InScAsCl (R3m)

This crystal was modelled from InGaAsCl (R3m; itself made from GaSe by substitution) by replacing Ga by Sc.

Structure relaxed by rev-vdW-DF2 in the program VASP. Also run on that structure: r2SCAN (VASP).

Computing times, on virtual CPUs of a shared server
Method | k-points | One run
rev-vdW-DF2 (VASP) | 8×8×8 | 2.8 min on 1 CPU
r2SCAN (VASP) | 8×8×8 | 5.7 min on 1 CPU
One run is the wall time to compute the 4-atom cell from scratch, at fixed geometry with those k-points, plus any analysis of its bands, orbitals and charges, which differs between methods.

An atom moved by 1.0 Å as the cell relaxed, so its bonds may not be those that it was built with. A machine-learned potential finds that this structure, once disturbed, distorts and gains at least 195 meV per atom.

data_InScAsCl
_symmetry_space_group_name_H-M 'R3m'
_symmetry_Int_Tables_number 160
_cell_length_a 4.061
_cell_length_b 4.061
_cell_length_c 24.621
_cell_angle_alpha 90
_cell_angle_beta 90
_cell_angle_gamma 120
loop_
_atom_site_label
_atom_site_fract_x
_atom_site_fract_y
_atom_site_fract_z
Cl1 0 0 0.7985
Sc1 0 0 0.8942
As1 0 0 0.6102
In1 0 0 0.0312

Band gap (eV): rev-vdW-DF2 gives 1.30, r2SCAN gives 1.52
Formation energy (eV/atom): rev-vdW-DF2 gives −0.926
Volume per atom (Å³): rev-vdW-DF2 gives 29.30
Harmonic-mean electron mass (m_e): rev-vdW-DF2 gives 1.168, r2SCAN gives 1.134
Harmonic-mean hole mass (m_e): rev-vdW-DF2 gives 1.20, r2SCAN gives 1.22

In rev-vdW-DF2 the gap is indirect; the conduction edge is mainly Sc d and In p.